Relaxed structures: Ba2ZnIn3Ga4

One point defect at a time was put into Ba2ZnIn3Ga4: Ga vacancy (site 1 of 3); Ga vacancy (site 3 of 3); In vacancy (4-fold site). The perfect cell has 30 atoms. Its lattice was held, and the atoms relaxed.

Ba2ZnIn3Ga4 (P-4m2), relaxed in r2SCAN:
{"group": "P-4m2", "cell": {"a": 4.73, "c": 11.261}, "sites": [["Ba", "2g", 0, 0.5, 0.7529], ["Ga", "1c", 0.5, 0.5, 0.5], ["Ga", "1d", 0, 0, 0.5], ["Ga", "2g", 0, 0.5, 0.1251], ["In", "1b", 0.5, 0.5, 0], ["In", "2g", 0, 0.5, 0.3683], ["Zn", "1a", 0, 0, 0]]}

Ba2ZnIn3Ga4 (P-4m2), relaxed in PBEsol:
{"group": "P-4m2", "cell": {"a": 4.685, "c": 11.116}, "sites": [["Ba", "2g", 0, 0.5, 0.753], ["Ga", "1c", 0.5, 0.5, 0.5], ["Ga", "1d", 0, 0, 0.5], ["Ga", "2g", 0, 0.5, 0.1247], ["In", "1b", 0.5, 0.5, 0], ["In", "2g", 0, 0.5, 0.3675], ["Zn", "1a", 0, 0, 0]]}

A neutral Ga vacancy (site 1 of 3) in Ba2ZnIn3Ga4 (P-4m2), 30-atom cell, relaxed in r2SCAN:
{"group": "C222", "cell": {"a": 6.689, "b": 20.067, "c": 11.261}, "sites": [["Ba", "4k", 0.25, 0.25, 0.75], ["Ba", "8l", 0.2488, 0.0842, 0.2479], ["Ga", "2d", 0, 0, 0.5], ["Ga", "4h", 0, 0.1657, 0.5], ["Ga", "4h", 0, 0.336, 0.5], ["Ga", "4k", 0.25, 0.25, 0.1257], ["Ga", "8l", 0.2499, 0.0823, 0.8718], ["In", "2b", 0, 0.5, 0], ["In", "4g", 0, 0.1663, 0], ["In", "4k", 0.25, 0.25, 0.3708], ["In", "8l", 0.2493, 0.4177, 0.6261], ["Zn", "2a", 0, 0, 0], ["Zn", "4g", 0, 0.3335, 0]]}

A neutral Ga vacancy (site 1 of 3) in Ba2ZnIn3Ga4 (P-4m2), 30-atom cell, relaxed in PBEsol:
{"group": "C222", "cell": {"a": 6.625, "b": 19.876, "c": 11.116}, "sites": [["Ba", "4k", 0.25, 0.25, 0.7483], ["Ba", "8l", 0.2455, 0.0849, 0.2468], ["Ga", "2d", 0, 0, 0.5], ["Ga", "4h", 0, 0.1633, 0.5], ["Ga", "4h", 0, 0.3353, 0.5], ["Ga", "4k", 0.25, 0.25, 0.1261], ["Ga", "8l", 0.2496, 0.4176, 0.8711], ["In", "2b", 0, 0.5, 0], ["In", "4g", 0, 0.1665, 0], ["In", "4k", 0.25, 0.25, 0.371], ["In", "8l", 0.2389, 0.4209, 0.6253], ["Zn", "2a", 0, 0, 0], ["Zn", "4g", 0, 0.3335, 0]]}

A neutral Ga vacancy (site 3 of 3) in Ba2ZnIn3Ga4 (P-4m2), 30-atom cell, relaxed in r2SCAN:
29
Lattice="4.7298 4.7298 0 -4.7298 9.4596 0 0 0 11.2608" pbc="T T T"
In -2.365 7.095 0.004
Zn -0.023 4.962 0.12
Zn 0.022 13.957 0.12
Ga 2.365 4.73 1.301
Ga 2.365 9.438 1.41
Ga -2.365 9.481 1.41
Ba 0 2.365 2.743
Ba -0.002 7.142 2.857
Ba 0.002 11.778 2.857
In 2.365 4.73 4.077
In -2.322 4.712 4.168
In -2.407 9.477 4.168
Ga -0.051 0.123 5.65
Ga 2.239 2.408 5.646
Ga 0.051 4.607 5.65
Ga -2.365 7.095 5.626
Ga 2.491 7.051 5.646
Ga 0 9.46 5.608
In 0.046 7.056 7.054
In -0.046 11.863 7.054
In 0 2.365 7.381
Ba -2.326 9.412 8.423
Ba 2.326 9.507 8.423
Ba 2.365 4.73 8.503
Ga 0.049 7.098 9.821
Ga -0.049 11.821 9.821
In 2.215 2.314 11.143
In 2.515 7.145 11.143
Zn 0 9.46 11.236

A neutral Ga vacancy (site 3 of 3) in Ba2ZnIn3Ga4 (P-4m2), 30-atom cell, relaxed in PBEsol:
29
Lattice="4.6847 4.6847 0 -4.6847 9.3694 0 0 0 11.1163" pbc="T T T"
Zn -0.016 4.813 0.056
Zn 0.016 13.926 0.056
Ga 2.342 4.685 1.255
Ga 2.323 9.315 1.357
Ga -2.323 9.424 1.357
Ba 0 2.342 2.735
Ba 0.006 7.077 2.775
Ba -0.006 11.662 2.775
In 2.342 4.685 4.044
In -2.289 4.667 4.106
In -2.395 9.387 4.106
Ga -2.342 7.027 5.548
Ga 0 9.369 5.522
Ga 2.101 2.373 5.634
Ga 2.584 6.996 5.634
Ga -0.041 0.238 5.654
Ga 0.041 4.447 5.654
In 0.086 6.963 6.943
In -0.086 11.776 6.943
In 0 2.342 7.635
Ba -2.258 9.263 8.296
Ba 2.258 9.476 8.296
Ba 2.342 4.685 8.365
Ga 0.122 7.025 9.736
Ga -0.122 11.714 9.736
In 1.93 2.293 10.86
In 2.754 7.076 10.86
In -2.342 7.027 11.109
Zn 0 9.369 11.091

A neutral In vacancy (4-fold site) in Ba2ZnIn3Ga4 (P-4m2), 30-atom cell, relaxed in r2SCAN:
{"group": "C222", "cell": {"a": 6.689, "b": 20.067, "c": 11.261}, "sites": [["Ba", "4k", 0.25, 0.25, 0.7463], ["Ba", "8l", 0.2472, 0.4172, 0.2371], ["Ga", "2c", 0, 0.5, 0.5], ["Ga", "2d", 0, 0, 0.5], ["Ga", "4h", 0, 0.1622, 0.5], ["Ga", "4h", 0, 0.3384, 0.5], ["Ga", "4k", 0.25, 0.25, 0.1308], ["Ga", "8l", 0.2479, 0.4171, 0.89], ["In", "4g", 0, 0.1724, 0], ["In", "4k", 0.25, 0.25, 0.3746], ["In", "8l", 0.2488, 0.0816, 0.64], ["Zn", "2a", 0, 0, 0], ["Zn", "4g", 0, 0.3342, 0]]}

A neutral In vacancy (4-fold site) in Ba2ZnIn3Ga4 (P-4m2), 30-atom cell, relaxed in PBEsol:
{"group": "C222", "cell": {"a": 6.625, "b": 19.876, "c": 11.116}, "sites": [["Ba", "4k", 0.25, 0.25, 0.7468], ["Ba", "8l", 0.2485, 0.4162, 0.2394], ["Ga", "2c", 0, 0.5, 0.5], ["Ga", "2d", 0, 0, 0.5], ["Ga", "4h", 0, 0.1614, 0.5], ["Ga", "4h", 0, 0.3391, 0.5], ["Ga", "4k", 0.25, 0.25, 0.1302], ["Ga", "8l", 0.2363, 0.4207, 0.8938], ["In", "4g", 0, 0.17, 0], ["In", "4k", 0.25, 0.25, 0.3749], ["In", "8l", 0.2493, 0.0813, 0.6431], ["Zn", "2a", 0, 0, 0], ["Zn", "4g", 0, 0.3324, 0]]}
